Computed properties of CdSnSi2O7 (C2)

The starting structure is that of In2Ge2O7 (C2/m), with Ge replaced by Si and In replaced by equal parts of Cd and Sn in one ordered arrangement.

Method
PBE: plane-wave DFT, gave the structure
PBE0: hybrid DFT, at the PBE geometry
MACE-MPA-0: machine-learned potential, relaxed for itself

Computing times, on virtual CPUs of a shared Intel Xeon (Granite Rapids) server
Method | k-points | One run
PBE | 5×5×6 | 89 s on 1 CPU
r2SCAN | 5×5×6 | 59 s on 1 CPU
PBE0 | 3×3×3 | 2.1 min on 1 CPU
MACE-MPA-0 | n/a | under 1 s on 1 CPU
One run is the wall time to compute the 11-atom cell from scratch, at fixed geometry with those k-points, plus any analysis of its bands, orbitals and charges, which differs between methods.

The PBE0 k-mesh misses a band edge, which was reached by a step of 0.08 eV along the PBE bands.

Structure
data_CdSnSi2O7
_symmetry_space_group_name_H-M 'C2'
_symmetry_Int_Tables_number 5
_cell_length_a 6.849
_cell_length_b 8.627
_cell_length_c 4.711
_cell_angle_alpha 90
_cell_angle_beta 102.65
_cell_angle_gamma 90
loop_
_atom_site_label
_atom_site_fract_x
_atom_site_fract_y
_atom_site_fract_z
O1 0.1891 0.8392 0.2395
O2 0.2602 0.1474 0.2061
O3 0 0.0577 0.5
O4 0.12 0.4963 0.2814
Si1 0.2102 0.0043 0.4135
Cd1 0 0.2901 0
Sn1 0 0.678 0

Cd has 4 O at 2.21 to 2.26 Å; Si has 4 O at 1.63 to 1.66 Å; Sn has 6 O at 2.06 to 2.10 Å.

Properties
Property | Method and value
Band gap (eV) | PBE gives 2.64, PBE0 gives 5.09
Formation energy (eV/atom) | PBE gives −2.144, MACE-MPA-0 gives −2.336
Volume per atom (Å³) | PBE gives 12.35, MACE-MPA-0 gives 12.37
Bulk modulus (GPa) | MACE-MPA-0 gives 146
Harmonic-mean electron mass (m_e) | PBE gives 0.358
Harmonic-mean hole mass (m_e) | PBE gives 1.89

In PBE the gap is indirect; the valence edge is mainly O p; the conduction edge is mainly O s, Sn s and Cd s.

Stability
At 0 K, PBE finds no imaginary vibration at the zone centre.